Computed properties of La2FeGaO6 (R-3)

La2FeGaO6 was built from La2FeAlO6 (R-3; itself made from LaAlO3 by substitution) by replacing Al by Ga.

How was it computed?
We optimised the atoms and lattice with plane-wave PBE in VASP, keeping the symmetry. We then ran r2SCAN (VASP) on the result. For comparison we relaxed it with the machine-learned potential CHGNet 0.3.0.

Computing times, on virtual CPUs of a shared server
Method | k-points | One run
PBE (VASP) | 7×7×7 | 3.5 min on 8 CPUs
r2SCAN (VASP) | 7×7×7 | 4.7 min on 8 CPUs
CHGNet 0.3.0 | n/a | under 1 s on 1 CPU
One run is the wall time to compute the 10-atom cell from scratch, at fixed geometry with those k-points, plus any analysis of its bands, orbitals and charges, which differs between methods.

The spins were started parallel, and another order may lie lower.

Where are the atoms?
The crystal is trigonal (R-3). Its primitive cell in JSON:
{"lattice_angstrom": [[2.8139, 1.6246, 4.4976], [-2.8139, 1.6246, 4.4976], [0.0, -3.2492, 4.4976]], "species": ["O", "O", "O", "O", "O", "O", "Ga", "Fe", "La", "La"], "fractional": [[0.8255, 0.2473, 0.6777], [0.2473, 0.6777, 0.8255], [0.6777, 0.8255, 0.2473], [0.1745, 0.7527, 0.3223], [0.3223, 0.1745, 0.7527], [0.7527, 0.3223, 0.1745], [0.0, 0.0, 0.0], [0.5, 0.5, 0.5], [0.2494, 0.2494, 0.2494], [0.7506, 0.7506, 0.7506]]}

What does the calculation predict?
Method | Band gap (eV) | Formation energy (eV/atom) | Spin moment per atom (μB) | Volume per atom (Å³)
PBE | 0.45 | −2.521 | 0.50 | 12.34
CHGNet 0.3.0 | n/a | n/a | n/a | 12.33
r2SCAN | 1.44 | n/a | 0.50 | n/a

In PBE the valence edge is mainly O p and Fe d; the conduction edge is mainly Fe d.

What is known of its stability?
At 0 K, CHGNet 0.3.0 finds a vibration that is very soft or unstable.